CaMgAg3AuIn2 (R3m)

This crystal was derived from CaMgAu4In2 (R-3m) by replacing 75% of the Au by Ag in an ordered pattern, then rearranging the Ag and Au atoms into a pattern of space group R3m.

How was it computed?
We optimised the atoms and lattice with plane-wave PBEsol in VASP, keeping the symmetry. For comparison we relaxed it with the machine-learned potential SevenNet-0.

Computing times, on virtual CPUs of a shared Intel Xeon server
Method | k-points | One run
PBEsol (VASP) | 7×7×2 | 3.3 min on 6 CPUs
r2SCAN (VASP) | 7×7×2 | 4.8 min on 6 CPUs
rMS-RPBEl (VASP) | 7×7×2 | 5.5 min on 6 CPUs
SevenNet-0 | n/a | under 1 s on 1 CPU
One run is the wall time to compute the 16-atom cell from scratch, at fixed geometry with those k-points, plus any analysis of its bands, orbitals and charges, which differs between methods.

The density of states is a broadened average over interpolated bands, and can be 20% or more from the value at the Fermi level itself. The k-mesh alone can make changes of about 3% in the density of states, so its trend here is hardly resolved.

Where are the atoms?
The crystal is trigonal (R3m). Its primitive cell in extended XYZ format, in Å:
16
Lattice="-2.4071 4.1144 -0.0001 -2.3596 -4.1417 -0.0211 -2.4464 -1.4307 15.9946" pbc="T T T"
Mg -2.39 -1.398 3.953
Mg -4.818 -0.057 12.256
Ca -4.784 -2.798 7.988
Ca -4.764 -0.026 0.012
In -4.791 -0.041 6.076
In -4.81 -2.814 14.035
In -2.397 1.359 2.014
In -2.417 -1.414 10.021
Ag -4.778 -0.034 3.155
Ag -4.797 -2.806 11.095
Ag -2.41 1.352 4.856
Ag -2.378 -1.391 1.172
Ag -4.806 -0.05 9.512
Ag -4.831 -0.064 15.039
Au -2.43 -1.421 12.941
Au -2.402 -1.405 6.67

What does the calculation predict?
Property | Method and value
Formation energy (eV/atom) | PBEsol gives −0.310, SevenNet-0 gives −0.303
Volume per atom (Å³) | PBEsol gives 19.69, SevenNet-0 gives 21.01
Density of states within 0.4 eV of E_F (states/eV per atom) | PBEsol gives 0.32

It has no band gap in PBEsol.

What is known of its stability?
At 0 K, SevenNet-0 finds almost no stiffness against one strain.